Computed properties of Sc6InAlC2 (P4/mmm)

The starting structure is that of Sc3InC (Pm-3m), with half of the In replaced by Al in one ordered arrangement.

PBEsol: plane-wave DFT (VASP), gave the structure
PET-MAD-S 1.6: machine-learned potential, relaxed for itself

Computing times, on virtual CPUs of a shared server
Method | k-points | One run
PBEsol (VASP) | 8×8×4 | 2.5 min on 2 CPUs
TPSS (VASP) | 8×8×4 | 4 min on 6 CPUs
PET-MAD-S 1.6 | n/a | under 1 s on 1 CPU
One run is the wall time to compute the 10-atom cell from scratch, at fixed geometry with those k-points, plus any analysis of its bands, orbitals and charges, which differs between methods.

The density of states is a broadened average over interpolated bands, and can be 20% or more from the value at the Fermi level itself. The orbitals' densities at the program's own Fermi level add up to more than the PBEsol density of states. Two such values in three are over 10% too low, and some by half. The formation energy's elemental references include diamond-cubic C.

The crystal is tetragonal (P4/mmm). Its primitive cell in POSCAR format:
Sc6InAlC2
1.0
4.4885 0 0
0 4.4885 0
0 0 8.9765
C Al Sc In
2 1 6 1
Direct
0.5 0.5 0.2505
0.5 0.5 0.7495
0 0 0.5
0 0.5 0.2528
0.5 0.5 0
0.5 0 0.2528
0 0.5 0.7472
0.5 0.5 0.5
0.5 0 0.7472
0 0 0

At 0 K, PET-MAD-S 1.6 finds no imaginary vibration in a supercell of 40 atoms.

Property | PBEsol | PET-MAD-S 1.6
Formation energy (eV/atom) | −0.674 | −0.780
Volume per atom (Å³) | 18.08 | 18.44
Bulk modulus (GPa) | n/a | 97
Density of states at E_F (states/eV per atom) | 0.18 | n/a

It has no band gap in PBEsol, and the states at the Fermi level are mainly Sc d.